Computed properties of TaNbC (Pm)

The starting structure is that of Ta2C (P-3m1), with 1/2 of the Ta replaced by Nb in one ordered arrangement.

Method
Our DFT code relaxed the cell in PBE, with our DFT code's soft PAW datasets, plane waves to 420 eV, Gaussian smearing of 0.1 eV. That geometry also served for r2SCAN (VASP). A copy was also relaxed with the machine-learned potential PET-OMat-S.

Computing times, on virtual CPUs of a shared Intel Xeon (Granite Rapids) server
Method | k-points | One run
PBE (our DFT code) | 7×11×3 | 3.2 min on 1 CPU
r2SCAN (VASP) | 7×11×3 | not given
PET-OMat-S | n/a | under 1 s on 1 CPU
One run is the wall time to compute the 12-atom cell from scratch, at fixed geometry with those k-points, plus any analysis of its bands, orbitals and charges, which differs between methods.

The density of states is a broadened average over interpolated bands, and can be 20% or more from the value at the Fermi level itself. The formation energy's elemental references include diamond-cubic C.

Properties
Property | Method and value
Formation energy (eV/atom) | PBE gives −0.606, PET-OMat-S gives −0.572
Volume per atom (Å³) | PBE gives 14.07, PET-OMat-S gives 14.13
Bulk modulus (GPa) | PET-OMat-S gives 220
Density of states within 0.4 eV of E_F (states/eV per atom) | PBE gives 0.38, r2SCAN gives 0.31

It has no band gap in PBE, and the states at the Fermi level are mainly Nb d and Ta d.

Stability
At 0 K, PET-OMat-S finds no imaginary vibration in a supercell of 48 atoms.

Structure
The crystal is monoclinic (Pm). Its primitive cell in fractional coordinates:
a, b, c = 4.974, 3.13, 10.847 Å; α, β, γ = 90°, 90.04°, 90°
C 0.0001 0 0.0001
C 0.0002 0.5 0.7501
C 0.0012 0 0.4999
C 0.0012 0.5 0.2499
Nb 0.2522 0.5 0.917
Nb 0.7476 0.5 0.5832
Nb 0.748 0 0.3331
Nb 0.7484 0.5 0.083
Ta 0.7498 0 0.8334
Ta 0.2508 0 0.6666
Ta 0.2504 0.5 0.4168
Ta 0.25 0 0.1668